Relaxed structures: HfSe2

One point defect at a time was put into a sheet of HfSe2: Se vacancy; Hf vacancy. The perfect cell has 36 atoms. Its lattice was held, and the atoms relaxed.

A neutral Se vacancy in a sheet of HfSe2, 36-atom cell, spin-polarized, relaxed in PBEsol (GPAW):
35
Lattice="11.1291 -6.4254 0 0 12.8508 0 0 0 16.1745" pbc="T T F"
Se 9.274 -1.071 6.396
Se 5.565 5.354 6.396
Se 11.1 -4.363 6.535
Se 7.363 -4.251 6.462
Se 5.51 -1.006 6.535
Se 3.738 2.062 6.535
Se 7.476 2.174 6.462
Se 1.855 5.29 6.462
Se 9.329 5.419 6.535
Se 0.083 8.582 6.535
Se 3.626 8.582 6.535
Hf 9.2 -3.147 8.033
Hf 11.109 -0.097 8.033
Hf 7.514 0.031 8.033
Hf 5.639 3.279 8.033
Hf 3.73 6.328 8.033
Hf 7.325 6.457 8.033
Hf 5.525 -3.19 8.064
Hf 1.855 3.167 8.064
Hf 9.313 3.235 8.064
Hf 10.846 -6.262 8.3
Hf 3.992 0.163 8.3
Hf 1.855 9.312 8.3
Se 11.119 -2.161 9.639
Se 3.64 -2.101 9.606
Se 7.408 -2.123 9.639
Se 1.855 0.99 9.606
Se 9.296 1.071 9.639
Se 3.72 4.264 9.639
Se 7.431 4.302 9.639
Se 5.543 7.497 9.639
Se 0.07 10.749 9.606
Se 9.107 -5.258 9.764
Se 5.732 1.168 9.764
Se 1.855 7.303 9.764

A neutral Hf vacancy in a sheet of HfSe2, 36-atom cell, spin-polarized, relaxed in PBEsol (GPAW):
35
Lattice="11.1291 -6.4254 0 0 12.8508 0 0 0 16.1745" pbc="T T F"
Se 7.397 -4.271 6.499
Se 5.579 -1.079 6.5
Se 9.274 -1.054 6.5
Se 7.405 2.133 6.5
Se 3.732 2.155 6.499
Se 5.55 5.347 6.5
Se 1.856 5.371 6.5
Se 0 8.541 6.499
Se 3.724 8.558 6.5
Se 1.888 -1.09 6.585
Se 0 2.18 6.585
Se 9.242 5.336 6.585
Hf 5.565 -3.213 8.087
Hf 9.293 -3.246 8.087
Hf 3.671 0 8.087
Hf 7.419 0 8.087
Hf 1.836 3.18 8.087
Hf 5.565 3.213 8.087
Hf 9.293 3.246 8.087
Hf 0 6.425 8.087
Hf 3.71 6.425 8.087
Hf 7.458 6.425 8.087
Hf 1.836 9.671 8.087
Se 9.242 -5.336 9.589
Se 1.888 1.09 9.589
Se 0 10.671 9.589
Se 3.732 -2.155 9.676
Se 7.405 -2.133 9.674
Se 5.579 1.079 9.674
Se 9.274 1.054 9.674
Se 0 4.31 9.676
Se 3.724 4.293 9.674
Se 7.397 4.271 9.676
Se 1.856 7.48 9.674
Se 5.55 7.504 9.674
